Monoclinic Ga4Al4N7Sb from first principles

Ga4Al4N7Sb was built from Ga4Al4As7Sb (Pm; itself made from GaAs by substitution) by replacing As by N.

VASP relaxed the cell in PBEsol, with PBE PAW potentials (N, Al, Ga_d, Sb), a 520 eV cutoff, Gaussian smearing of 0.1 eV. A copy was also relaxed with the machine-learned potential PET-MAD-S 1.6.

Computing times, on virtual CPUs of a shared server
Method | k-points | One run
PBEsol (VASP) | 5×9×3 | 2.9 min on 4 CPUs
PET-MAD-S 1.6 | n/a | under 1 s on 1 CPU
One run is the wall time to compute the 16-atom cell from scratch, at fixed geometry with those k-points, plus any analysis of its bands, orbitals and charges, which differs between methods.

An atom moved by 1.1 Å as the cell relaxed, so its bonds may not be those that it was built with. The cell's proportions changed by 24% as it relaxed. A machine-learned potential finds that this structure, once disturbed, distorts and gains at least 11 meV per atom. The density of states is a broadened average over interpolated bands, and can be 20% or more from the value at the Fermi level itself.

The crystal is monoclinic, Pm (No. 6), with a = 5.404 Å, b = 3.171 Å, c = 12.061 Å, β = 91.4°. Its sites are Al 1b (0.277, 1/2, 0.2719), 1a (0.783, 0, 0.2736), 1a (0.451, 0, 0.4775), 1b (0.954, 1/2, 0.4839); Ga 1a (0.080, 0, 0.0597), 1b (0.607, 1/2, 0.0608), 1b (0.622, 1/2, 0.6941), 1a (0.131, 0, 0.6994); N 1b (0.611, 1/2, 0.2252), 1a (0.115, 0, 0.2242), 1a (0.788, 0, 0.4321), 1b (0.283, 1/2, 0.4300), 1b (0.959, 1/2, 0.6452), 1a (0.458, 0, 0.6323), 1b (0.935, 1/2, 0.0090); Sb 1a (0.445, 0, 0.8810).

At 0 K, PET-MAD-S 1.6 finds it unstable against strain.

Formation energy (eV/atom): PBEsol gives −0.754, PET-MAD-S 1.6 gives −0.840
Volume per atom (Å³): PBEsol gives 12.91, PET-MAD-S 1.6 gives 12.97
Density of states within 0.4 eV of E_F (states/eV per atom): PBEsol gives 0.09

It has no band gap in PBEsol, and the states at the Fermi level are mainly N p, Ga s and Ga p.